Computed properties of Li4YNbO6 (C2)

This crystal was derived from Li4YTaO6 (C2; itself made from Li2ZrO3 by substitution) by replacing Ta by Nb.

Method
The geometry is from PBEsol (VASP, 520 eV cutoff) under symmetry constraints. Single-point runs followed with LAK (VASP). Values from the machine-learned potential SevenNet-l3i5 follow a separate relaxation.

Computing times, on virtual CPUs of a shared server
Method | k-points | One run
PBEsol (VASP) | 6×6×6 | 4.1 min on 2 CPUs
LAK (VASP) | 6×6×6 | 5.8 min on 6 CPUs
SevenNet-l3i5 | n/a | 1.1 s on 1 CPU
One run is the wall time to compute the 12-atom cell from scratch, at fixed geometry with those k-points, plus any analysis of its bands, orbitals and charges, which differs between methods.

Properties
Band gap (eV): PBEsol gives 3.48, LAK gives 4.15
Formation energy (eV/atom): PBEsol gives −2.674
Volume per atom (Å³): PBEsol gives 10.08, SevenNet-l3i5 gives 10.59
Harmonic-mean electron mass (m_e): PBEsol gives 0.959
Harmonic-mean hole mass (m_e): PBEsol gives 1.76

In PBEsol the gap is direct; the valence edge is mainly O p; the conduction edge is mainly Nb d.

Stability
At 0 K, SevenNet-l3i5 finds it unstable against strain.

Structure
The crystal is monoclinic (C2). Its primitive cell in fractional coordinates:
a, b, c = 5.283, 5.283, 5.357 Å; α, β, γ = 100.08°, 100.08°, 120.2°
Li 0.7391 0.2609 0
Li 0.2414 0.7586 0.5
Li 0.4251 0.5749 0
Li 0.5762 0.4238 0.5
O 0.0066 0.5257 0.7614
O 0.6995 0.8292 0.7656
O 0.857 0.6858 0.2285
O 0.3142 0.143 0.7715
O 0.1708 0.3005 0.2344
O 0.4743 0.9934 0.2386
Y 0.9051 0.0949 0.5
Nb 0.0907 0.9093 0

Li has 6 O at 2.06 to 2.39 Å; Y has 6 O at 2.20 to 2.25 Å; Nb has 6 O at 1.98 to 2.01 Å.